Relaxed structures: AgTaS3

Films of AgTaS3 with (110) faces were cut to different thicknesses. Each has the bulk's composition, and bare surfaces. The in-plane lattice was held at the bulk's, and all atoms relaxed.

The (110) surface of AgTaS3 (Cmcm), 6.6 Å film, relaxed in PBE:
20
Lattice="7.7783 0 0 0 7.3552 0 0 0 18.4512" pbc="T T F"
S 1.751 5.331 6.186
S 6.18 5.331 6.186
S 0.076 2.282 6.932
Ag 1.576 0.307 7.202
Ag 6.355 0.307 7.202
Ta 3.965 5.238 7.178
Ta 0.076 4.461 8.117
S 3.965 7.129 8.455
S 2.614 3.76 8.59
S 5.317 3.76 8.59
S 1.427 5.943 9.862
S 6.503 5.943 9.862
S 0.076 2.573 9.996
Ta 3.965 5.242 10.334
Ag 2.466 2.04 11.249
Ag 5.465 2.04 11.249
Ta 0.076 4.465 11.273
S 3.965 0.065 11.519
S 2.29 4.372 12.265
S 5.64 4.372 12.265

The (110) surface of AgTaS3 (Cmcm), 9.9 Å film, relaxed in PBE:
30
Lattice="7.7783 0 0 0 7.3552 0 0 0 21.7524" pbc="T T F"
S 1.762 5.071 6.187
S 6.169 5.071 6.187
Ta 3.965 4.913 7.043
S 0.076 2.249 7.1
Ag 1.832 0.831 7.889
Ag 6.099 0.831 7.889
Ta 0.076 4.428 8.209
S 3.965 6.972 8.166
S 2.571 3.68 8.654
S 5.359 3.68 8.654
S 1.471 6.071 9.723
S 6.46 6.071 9.723
Ta 3.965 5.245 10.133
S 0.076 3.042 10.407
Ag 2.021 1.565 10.876
Ag 5.91 1.565 10.876
S 3.965 0.088 11.345
Ta 0.076 5.24 11.62
S 2.571 4.414 12.03
S 5.36 4.414 12.03
S 1.47 6.805 13.099
S 6.461 6.805 13.099
Ta 3.965 6.057 13.543
S 0.076 3.513 13.587
Ag 2.21 2.299 13.863
Ag 5.721 2.299 13.863
S 3.965 0.88 14.652
Ta 0.076 5.572 14.709
S 2.28 5.414 15.565
S 5.651 5.414 15.565

The (110) surface of AgTaS3 (Cmcm), 13.2 Å film, relaxed in PBE:
40
Lattice="7.7783 0 0 0 7.3552 0 0 0 25.0536" pbc="T T F"
S 1.756 5.074 6.182
S 6.175 5.074 6.182
Ta 3.965 4.901 7.024
S 0.076 2.254 7.122
Ag 1.822 0.832 7.933
Ag 6.109 0.832 7.933
S 3.965 6.966 8.135
Ta 0.076 4.433 8.212
S 2.57 3.684 8.644
S 5.361 3.684 8.644
S 1.461 6.077 9.734
S 6.469 6.077 9.734
Ta 3.965 5.26 10.096
S 0.076 3.064 10.446
Ag 2.008 1.604 10.921
Ag 5.923 1.604 10.921
S 3.965 0.14 11.283
Ta 0.076 5.263 11.689
S 2.554 4.39 11.975
S 5.377 4.39 11.975
S 1.488 6.877 13.079
S 6.443 6.877 13.079
Ta 3.965 6.005 13.365
S 0.076 3.772 13.77
Ag 2.034 2.309 14.132
Ag 5.897 2.309 14.132
S 3.965 0.848 14.608
Ta 0.076 6.007 14.958
S 2.58 5.191 15.32
S 5.35 5.191 15.32
S 1.471 0.228 16.409
S 6.459 0.228 16.409
Ta 3.965 6.834 16.842
S 0.076 4.302 16.919
Ag 2.22 3.08 17.121
Ag 5.711 3.08 17.121
S 3.965 1.658 17.932
Ta 0.076 6.366 18.03
S 2.286 6.194 18.872
S 5.645 6.194 18.872
